Monoclinic Ba2AlGaSi2H2 from first principles

Ba2AlGaSi2H2 was derived from BaGaSiH (P3m1) by replacing 50% of the Ga by Al in an ordered pattern. Relaxed with PBEsol (GPAW) in place of PBEsol (VASP), this cell has a mean distance from Ga to its nearest neighbour of 1.79 Å in place of 1.74 Å, so its geometry is uncertain.

We optimised the atoms and lattice with plane-wave PBEsol in VASP, keeping the symmetry. We then ran the hybrid HSE06@PBE (GPAW) on the result. For comparison we relaxed it with the machine-learned potential PET-OMAD-S.

Computing times, on virtual CPUs of a shared Intel Xeon server
Method | k-points | One run
PBEsol (VASP) | 7×7×7 | not given
r2SCAN (GPAW) | 7×7×7 | 8.7 min on 4 CPUs
HSE06@PBE (GPAW) | 4×4×4 | 5.4 min on 2 CPUs
PET-OMAD-S | n/a | under 1 s on 1 CPU
One run is the wall time to compute the 8-atom cell from scratch, at fixed geometry with those k-points, plus any analysis of its bands, orbitals and charges, which differs between methods.

The thermal expansion is from quasi-harmonic theory to first order, for the perfect crystal. Against 85 measured crystals, PBEsol's mean coefficient was typically 8% off in insulators and 12% in metals, mostly too low, and one time in ten a quarter off or more. The phonons were computed in supercells, with k-meshes of their own. The learned potential's expansion is only a rough guide: typically 10% off PBEsol's, and at times a third or more.

data_Ba2AlGaSi2H2
_symmetry_space_group_name_H-M 'Cm'
_symmetry_Int_Tables_number 8
_cell_length_a 12.564
_cell_length_b 4.276
_cell_length_c 7.404
_cell_angle_alpha 90
_cell_angle_beta 126.1
_cell_angle_gamma 90
loop_
_atom_site_label
_atom_site_fract_x
_atom_site_fract_y
_atom_site_fract_z
H1 0.0596 0 0.3926
H2 0.5605 0 0.8941
Si1 0.7708 0 0.4366
Si2 0.2709 0 0.9385
Al1 0.2313 0 0.5645
Ga1 0.7323 0 0.0658
Ba1 0.0012 0 0.0011
Ba2 0.4997 0 0.4998

At 0 K, PBEsol finds no imaginary vibration at the zone centre.

Method | Band gap (eV) | Formation energy (eV/atom) | Volume per atom (Å³) | Mean linear thermal expansion coefficient at 300 K (10⁻⁶/K)
PBEsol | 0.50 | −0.490 | 20.09 | 12.0
HSE06@PBE | 0.96 | n/a | n/a | n/a
PET-OMAD-S | n/a | n/a | 20.17 | 15.1

In PBEsol the gap is indirect; the valence edge is mainly Si p and H s.